Relaxed structures: SiGe

In SiGe, every Ge atom was replaced by C or Sn. Each began in the structure of SiGe, and the atoms and the lattice relaxed within its symmetry.

SiGe (P63mc), relaxed in PBEsol (VASP):
{"group": "P6_3mc", "cell": {"a": 3.9, "c": 6.442}, "sites": [["Ge", "2b", "1/3", "2/3", 0.0005], ["Si", "2b", "1/3", "2/3", 0.3745]]}
